Relaxed structures: NbS

In NbS, every Nb atom was replaced by Ta or W. Each began in the structure of NbS, and the atoms and the lattice relaxed within its symmetry.

NbS (I41md), relaxed in optB86b-vdW (VASP):
{"group": "I4_1md", "cell": {"a": 3.333, "c": 11.296}, "sites": [["Nb", "4a", 0, 0, 0.0001], ["S", "4a", 0, 0, 0.579]]}

NbS (I41md), relaxed in SCAN+rVV10 (VASP):
{"group": "I4_1md", "cell": {"a": 3.314, "c": 11.233}, "sites": [["Nb", "4a", 0, 0, 0.0002], ["S", "4a", 0, 0, 0.5789]]}

NbS (I41md), relaxed in r2SCAN+SOC (our DFT code):
{"group": "I4_1md", "cell": {"a": 3.324, "c": 11.311}, "sites": [["Nb", "4a", 0, 0, 0.0001], ["S", "4a", 0, 0, 0.579]]}

NbS (I41md), relaxed in HSE03 (our DFT code):
{"group": "I4_1md", "cell": {"a": 3.304, "c": 11.197}, "sites": [["Nb", "4a", 0, 0, 0.0002], ["S", "4a", 0, 0, 0.5789]]}

NbS (I41md), relaxed in HSE06 (our DFT code):
{"group": "I4_1md", "cell": {"a": 3.302, "c": 11.184}, "sites": [["Nb", "4a", 0, 0, 0.0002], ["S", "4a", 0, 0, 0.5789]]}

TaS (I41md), relaxed in optB86b-vdW (VASP):
{"group": "I4_1md", "cell": {"a": 3.319, "c": 11.147}, "sites": [["S", "4a", 0, 0, 0.5786], ["Ta", "4a", 0, 0, 0.0005]]}

TaS (I41md), relaxed in SCAN+rVV10 (VASP):
{"group": "I4_1md", "cell": {"a": 3.297, "c": 11.087}, "sites": [["S", "4a", 0, 0, 0.5785], ["Ta", "4a", 0, 0, 0.0006]]}

TaS (I41md), relaxed in r2SCAN+SOC (our DFT code):
{"group": "I4_1md", "cell": {"a": 3.309, "c": 11.183}, "sites": [["S", "4a", 0, 0, 0.5788], ["Ta", "4a", 0, 0, 0.0003]]}

TaS (I41md), relaxed in HSE03 (our DFT code):
{"group": "I4_1md", "cell": {"a": 3.305, "c": 11.099}, "sites": [["S", "4a", 0, 0, 0.5786], ["Ta", "4a", 0, 0, 0.0005]]}

TaS (I41md), relaxed in HSE06 (our DFT code):
{"group": "I4_1md", "cell": {"a": 3.303, "c": 11.089}, "sites": [["S", "4a", 0, 0, 0.5786], ["Ta", "4a", 0, 0, 0.0005]]}

WS (I41md), unstable to distortion according to a learned potential, relaxed in r2SCAN (our DFT code):
{"group": "I4_1md", "cell": {"a": 3.215, "c": 11.171}, "sites": [["S", "4a", 0, 0, 0.5818], ["W", "4a", 0, 0, 0.9973]]}

WS (I41md), unstable to distortion according to a learned potential, relaxed in PBEsol (our DFT code):
{"group": "I4_1md", "cell": {"a": 3.204, "c": 11.034}, "sites": [["S", "4a", 0, 0, 0.5817], ["W", "4a", 0, 0, 0.9974]]}

WS (I41md), unstable to distortion according to a learned potential, relaxed in optB86b-vdW (VASP):
{"group": "I4_1md", "cell": {"a": 3.235, "c": 11.095}, "sites": [["S", "4a", 0, 0, 0.5815], ["W", "4a", 0, 0, 0.9976]]}

WS (I41md), unstable to distortion according to a learned potential, relaxed in SCAN+rVV10 (VASP):
{"group": "I4_1md", "cell": {"a": 3.207, "c": 11.039}, "sites": [["S", "4a", 0, 0, 0.5817], ["W", "4a", 0, 0, 0.9974]]}

WS (I41md), unstable to distortion according to a learned potential, relaxed in r2SCAN+SOC (our DFT code):
{"group": "I4_1md", "cell": {"a": 3.218, "c": 11.159}, "sites": [["S", "4a", 0, 0, 0.5815], ["W", "4a", 0, 0, 0.9976]]}

WS (I41md), unstable to distortion according to a learned potential, relaxed in HSE06 (our DFT code):
{"group": "I4_1md", "cell": {"a": 3.202, "c": 11.057}, "sites": [["S", "4a", 0, 0, 0.5812], ["W", "4a", 0, 0, 0.9979]]}

WS (I41md), held on the lattice of NbS, relaxed in r2SCAN (our DFT code):
{"group": "I4_1md", "cell": {"a": 3.323, "c": 11.311}, "sites": [["S", "4a", 0, 0, 0.5814], ["W", "4a", 0, 0, 0.9977]]}

WS (I41md), held on the lattice of NbS, relaxed in PBEsol (our DFT code):
{"group": "I4_1md", "cell": {"a": 3.292, "c": 11.183}, "sites": [["S", "4a", 0, 0, 0.5813], ["W", "4a", 0, 0, 0.9978]]}

WS (I41md), held on the lattice of NbS, relaxed in optB86b-vdW (VASP):
{"group": "I4_1md", "cell": {"a": 3.333, "c": 11.295}, "sites": [["S", "4a", 0, 0, 0.5811], ["W", "4a", 0, 0, 0.998]]}

WS (I41md), held on the lattice of NbS, relaxed in SCAN+rVV10 (VASP):
{"group": "I4_1md", "cell": {"a": 3.314, "c": 11.233}, "sites": [["S", "4a", 0, 0, 0.5814], ["W", "4a", 0, 0, 0.9977]]}

WS (I41md), held on the lattice of NbS, relaxed in r2SCAN+SOC (our DFT code):
{"group": "I4_1md", "cell": {"a": 3.324, "c": 11.311}, "sites": [["S", "4a", 0, 0, 0.5809], ["W", "4a", 0, 0, 0.9982]]}

WS (I41md), held on the lattice of NbS, relaxed in HSE06 (our DFT code):
{"group": "I4_1md", "cell": {"a": 3.302, "c": 11.185}, "sites": [["S", "4a", 0, 0, 0.5807], ["W", "4a", 0, 0, 0.9984]]}
